Relaxed structures: PtGe2

The crystal structure of PtGe2 was changed from Pnnm to AlB2 type or MoSi2 type. The composition was held, and the atoms and the lattice relaxed within each structure's symmetry.

PtGe2 (P6/mmm), unstable to distortion according to a learned potential, relaxed in r2SCAN (VASP):
{"group": "P6/mmm", "cell": {"a": 4.595, "c": 2.772}, "sites": [["Ge", "2d", "1/3", "2/3", 0.5], ["Pt", "1a", 0, 0, 0]]}

PtGe2 (P6/mmm), unstable to distortion according to a learned potential, relaxed in PBEsol (GPAW):
{"group": "P6/mmm", "cell": {"a": 4.556, "c": 2.776}, "sites": [["Ge", "2d", "1/3", "2/3", 0.5], ["Pt", "1a", 0, 0, 0]]}

PtGe2 (I4/mmm), unstable to distortion according to a learned potential, relaxed in r2SCAN (VASP):
{"group": "I4/mmm", "cell": {"a": 3.632, "c": 7.792}, "sites": [["Ge", "4e", 0, 0, 0.3381], ["Pt", "2a", 0, 0, 0]]}

PtGe2 (I4/mmm), unstable to distortion according to a learned potential, relaxed in PBEsol (GPAW):
{"group": "I4/mmm", "cell": {"a": 3.57, "c": 7.905}, "sites": [["Ge", "4e", 0, 0, 0.3381], ["Pt", "2a", 0, 0, 0]]}
